Relaxed structures: KNaS

One point defect at a time was put into KNaS: K-on-Na antisite; K vacancy. The perfect cell has 24 atoms. Its lattice was held, and the atoms relaxed.

KNaS (P4/nmm), relaxed in r2SCAN:
{"group": "P4/nmm", "origin": 2, "cell": {"a": 4.571, "c": 7.4}, "sites": [["K", "2c", 0.25, 0.25, 0.3542], ["Na", "2a", 0.25, 0.75, 0], ["S", "2c", 0.25, 0.25, 0.7832]]}

KNaS (P4/nmm), relaxed in PBEsol:
{"group": "P4/nmm", "origin": 2, "cell": {"a": 4.534, "c": 7.396}, "sites": [["K", "2c", 0.25, 0.25, 0.3556], ["Na", "2a", 0.25, 0.75, 0], ["S", "2c", 0.25, 0.25, 0.7804]]}

A neutral K-on-Na antisite in KNaS (P4/nmm), 24-atom cell, relaxed in r2SCAN:
{"group": "I-4m2", "cell": {"a": 9.142, "c": 14.8}, "sites": [["K", "2a", 0, 0, 0], ["K", "8i", 0, 0.2504, 0.8203], ["K", "8i", 0, 0.2533, 0.3236], ["Na", "2b", 0, 0, 0.5], ["Na", "4f", 0, 0.5, 0.5001], ["Na", "8g", 0.2481, 0.2481, 0.5], ["S", "8i", 0, 0.2512, 0.6083], ["S", "8i", 0, 0.2622, 0.1136]]}

A neutral K-on-Na antisite in KNaS (P4/nmm), 24-atom cell, relaxed in PBEsol:
{"group": "I-4m2", "cell": {"a": 9.069, "c": 14.793}, "sites": [["K", "2b", 0, 0, 0.5], ["K", "8i", 0, 0.2505, 0.3196], ["K", "8i", 0, 0.2537, 0.8228], ["Na", "2a", 0, 0, 0], ["Na", "4f", 0, 0.5, 0.0002], ["Na", "8g", 0.248, 0.248, 0], ["S", "8i", 0, 0.2512, 0.1096], ["S", "8i", 0, 0.2615, 0.6145]]}

A neutral K vacancy in KNaS (P4/nmm), 24-atom cell, spin-polarized, relaxed in r2SCAN:
{"group": "I4mm", "cell": {"a": 9.142, "c": 14.8}, "sites": [["K", "2a", 0, 0, 0.6774], ["K", "4b", 0, 0.5, 0.1771], ["K", "8c", 0.2395, 0.2395, 0.3182], ["Na", "8d", 0, 0.2421, 0.006], ["Na", "8d", 0, 0.2515, 0.4988], ["S", "2a", 0, 0, 0.3967], ["S", "2a", 0, 0, 0.8902], ["S", "4b", 0, 0.5, 0.3925], ["S", "8c", 0.2432, 0.2432, 0.6067]]}

A neutral K vacancy in KNaS (P4/nmm), 24-atom cell, spin-polarized, relaxed in PBEsol:
{"group": "I4mm", "cell": {"a": 9.069, "c": 14.793}, "sites": [["K", "2a", 0, 0, 0.6785], ["K", "4b", 0, 0.5, 0.1778], ["K", "8c", 0.239, 0.239, 0.3175], ["Na", "8d", 0, 0.2425, 0.006], ["Na", "8d", 0, 0.251, 0.4987], ["S", "2a", 0, 0, 0.3947], ["S", "2a", 0, 0, 0.8896], ["S", "4b", 0, 0.5, 0.3911], ["S", "8c", 0.2429, 0.2429, 0.6082]]}
